Relaxed structures: Sr3PbCu2O6

The Pb and Sr atoms of Sr3PbCu2O6 were arranged in different patterns on the sites that they share. All patterns used one cell of 24 atoms with 8 of these sites, and the atoms and the lattice relaxed.

Sr3PbCu2O6 (P1), C2 order, spin-polarized, relaxed in PBEsol:
24
Lattice="-1.7494 -1.9599 6.2701 6.9962 0.0005 -0.0003 0.0005 7.8382 -0.0003" pbc="T T T"
Cu 0 0 0.014
O 0.025 1.965 0.012
O 3.473 1.955 0.012
Cu 3.498 3.919 0.014
O 3.524 5.884 0.012
O 6.971 5.874 0.012
Sr 5.247 1.96 1.833
Sr 1.75 5.879 1.833
O 0 0 1.944
O 3.499 0.001 1.89
Sr 1.749 1.96 1.864
O 0.001 3.919 1.89
O 3.498 3.919 1.944
Sr 5.248 5.879 1.864
O 5.246 1.959 4.326
O 1.748 5.878 4.326
Sr 0 0 4.429
Pb 3.498 0 4.415
O 1.749 1.96 4.357
Pb 0 3.919 4.415
Sr 3.498 3.919 4.428
O 5.247 5.879 4.357
Cu 5.247 1.96 6.251
Cu 1.749 5.879 6.251

Sr3PbCu2O6 (P1), C2 order, spin-polarized, relaxed in r2SCAN:
24
Lattice="-1.7627 -1.9598 6.346 7.0497 0.0001 -0.0002 0.0001 7.8401 0.0003" pbc="T T T"
Cu 0 0 0.013
O 0.032 1.96 0.013
O 3.493 1.96 0.013
Cu 3.525 3.92 0.013
O 3.557 5.88 0.013
O 7.018 5.88 0.013
O 3.525 0 1.918
Sr 1.763 1.96 1.89
Sr 5.287 1.96 1.859
O 0 3.92 1.918
Sr 1.763 5.88 1.859
Sr 5.287 5.88 1.89
O 0 0 1.965
O 3.525 3.92 1.965
O 1.76 1.962 4.409
O 5.288 1.96 4.38
O 1.763 5.88 4.381
O 5.285 5.882 4.409
Sr 0 0 4.479
Pb 3.525 -0.001 4.46
Pb 0 3.919 4.46
Sr 3.525 3.92 4.479
Cu 5.287 1.96 6.33
Cu 1.763 5.88 6.33

Sr3PbCu2O6 (P-1), P-1 order with 44% unlike pairs, relaxed in r2SCAN:
{"group": "P-1", "cell": {"a": 6.852, "b": 7.045, "c": 7.878, "alpha": 89.94, "beta": 73.23, "gamma": 75.11}, "sites": [["Cu", "1a", 0, 0, 0], ["Cu", "1b", 0, 0, 0.5], ["Cu", "1c", 0, 0.5, 0], ["Cu", "1g", 0, 0.5, 0.5], ["O", "2i", 0.0019, 0.0034, 0.2496], ["O", "2i", 0.0023, 0.4969, 0.2478], ["O", "2i", 0.3023, 0.4176, 0.9194], ["O", "2i", 0.3055, 0.9282, 0.9197], ["O", "2i", 0.3063, 0.9265, 0.4264], ["O", "2i", 0.3076, 0.4189, 0.4268], ["Pb", "2i", 0.2951, 0.6775, 0.1787], ["Sr", "2i", 0.2915, 0.177, 0.6771], ["Sr", "2i", 0.2947, 0.6752, 0.6774], ["Sr", "2i", 0.2966, 0.1774, 0.1747]]}

Sr3PbCu2O6 (P-1), P-1 order with 44% unlike pairs, relaxed in HSE06 (doubtful: this method may have relaxed the cell to another structure than the given one):
{"group": "P-1", "cell": {"a": 6.806, "b": 7.003, "c": 8.116, "alpha": 89.9, "beta": 72.18, "gamma": 75.21}, "sites": [["Cu", "1a", 0, 0, 0], ["Cu", "1b", 0, 0, 0.5], ["Cu", "1c", 0, 0.5, 0], ["Cu", "1g", 0, 0.5, 0.5], ["O", "2i", 0.0065, 0.003, 0.2257], ["O", "2i", 0.0074, 0.4968, 0.2252], ["O", "2i", 0.3003, 0.4129, 0.9133], ["O", "2i", 0.3018, 0.9346, 0.915], ["O", "2i", 0.3075, 0.9206, 0.4248], ["O", "2i", 0.3086, 0.4246, 0.424], ["Pb", "2i", 0.2969, 0.6775, 0.1971], ["Sr", "2i", 0.2873, 0.1776, 0.6747], ["Sr", "2i", 0.2905, 0.6764, 0.6772], ["Sr", "2i", 0.2997, 0.1782, 0.1716]]}

Sr3PbCu2O6 (P-1), P-1 order with 44% unlike pairs, relaxed in HSE12s (doubtful: this method may have relaxed the cell to another structure than the given one):
{"group": "P-1", "cell": {"a": 6.768, "b": 6.962, "c": 8.165, "alpha": 89.91, "beta": 71.78, "gamma": 75.3}, "sites": [["Cu", "1a", 0, 0, 0], ["Cu", "1b", 0, 0, 0.5], ["Cu", "1c", 0, 0.5, 0], ["Cu", "1g", 0, 0.5, 0.5], ["O", "2i", 0.0082, 0.0046, 0.2197], ["O", "2i", 0.0093, 0.4954, 0.2195], ["O", "2i", 0.2987, 0.4109, 0.9106], ["O", "2i", 0.2994, 0.9381, 0.913], ["O", "2i", 0.3088, 0.9176, 0.4241], ["O", "2i", 0.3095, 0.427, 0.4224], ["Pb", "2i", 0.2997, 0.6772, 0.2033], ["Sr", "2i", 0.2846, 0.1779, 0.6741], ["Sr", "2i", 0.2887, 0.677, 0.6769], ["Sr", "2i", 0.3012, 0.1786, 0.1697]]}

Sr3PbCu2O6 (P-1), P-1 order with 39% unlike pairs, relaxed in PBEsol:
{"group": "P-1", "cell": {"a": 6.805, "b": 6.992, "c": 7.837, "alpha": 89.94, "beta": 73.27, "gamma": 75.13}, "sites": [["Cu", "2i", 0.0006, 0.2482, 0.2507], ["Cu", "2i", 0.0062, 0.2463, 0.7472], ["O", "2i", 0.0024, 0.2509, 0.4999], ["O", "2i", 0.0025, 0.2442, 0.9984], ["O", "2i", 0.2979, 0.6807, 0.1789], ["O", "2i", 0.307, 0.6773, 0.6702], ["O", "2i", 0.3078, 0.1698, 0.1753], ["O", "2i", 0.3117, 0.1687, 0.6697], ["Pb", "2i", 0.2944, 0.4256, 0.926], ["Sr", "2i", 0.2937, 0.926, 0.4257], ["Sr", "2i", 0.2943, 0.4278, 0.4248], ["Sr", "2i", 0.2966, 0.9237, 0.9273]]}

Sr3PbCu2O6 (P-1), P-1 order with 39% unlike pairs, relaxed in r2SCAN:
{"group": "P-1", "cell": {"a": 6.857, "b": 7.034, "c": 7.876, "alpha": 89.94, "beta": 73.31, "gamma": 75.22}, "sites": [["Cu", "2i", 0.0008, 0.2485, 0.2509], ["Cu", "2i", 0.0062, 0.2465, 0.7471], ["O", "2i", 0.0031, 0.2507, 0.4998], ["O", "2i", 0.0031, 0.2458, 0.9982], ["O", "2i", 0.2962, 0.6818, 0.1795], ["O", "2i", 0.3057, 0.6782, 0.6701], ["O", "2i", 0.3073, 0.171, 0.1748], ["O", "2i", 0.3105, 0.1698, 0.6705], ["Pb", "2i", 0.2937, 0.4243, 0.9267], ["Sr", "2i", 0.2937, 0.9263, 0.4257], ["Sr", "2i", 0.2946, 0.4283, 0.4247], ["Sr", "2i", 0.2961, 0.9231, 0.9273]]}

Sr3PbCu2O6 (P-1), P-1 order with 39% unlike pairs, relaxed in HSE06 (doubtful: this method may have relaxed the cell to another structure than the given one):
{"group": "P-1", "cell": {"a": 6.804, "b": 6.988, "c": 8.104, "alpha": 89.78, "beta": 72.67, "gamma": 75.57}, "sites": [["Cu", "2i", 0.0011, 0.7488, 0.7466], ["Cu", "2i", 0.0098, 0.2454, 0.7446], ["O", "2i", 0.0079, 0.2501, 0.9741], ["O", "2i", 0.0083, 0.2486, 0.5184], ["O", "2i", 0.2888, 0.6894, 0.1835], ["O", "2i", 0.3057, 0.6863, 0.6641], ["O", "2i", 0.3069, 0.1819, 0.1687], ["O", "2i", 0.3108, 0.1717, 0.6716], ["Pb", "2i", 0.2901, 0.4148, 0.9354], ["Sr", "2i", 0.2933, 0.9274, 0.4254], ["Sr", "2i", 0.2943, 0.9165, 0.925], ["Sr", "2i", 0.2966, 0.4319, 0.4248]]}

Sr3PbCu2O6 (P1), Cm order, relaxed in PBEsol:
24
Lattice="-1.7501 -1.9627 6.2675 6.9986 0.0006 -0.0007 -0.0006 7.8496 -0.0002" pbc="T T T"
Cu 0.028 0.014 0.028
Cu 3.527 0.015 0.028
O 0.028 1.971 0.039
O 3.527 1.971 0.039
O 0.028 5.886 0.011
O 3.527 5.887 0.011
Sr 1.778 1.978 1.87
Sr 5.277 1.979 1.87
O 0.029 3.94 1.899
O 3.528 3.94 1.899
Sr 1.777 5.883 1.859
Sr 5.277 5.883 1.859
O 0.028 -0.006 1.954
O 3.527 -0.006 1.954
O 1.775 1.904 4.344
O 5.274 1.904 4.343
Sr 0.026 -0.001 4.448
Sr 3.526 0 4.448
Pb 0.03 3.938 4.423
Pb 3.529 3.939 4.423
O 1.774 5.947 4.364
O 5.274 5.947 4.364
Cu -1.722 1.956 6.26
Cu 1.777 1.956 6.259
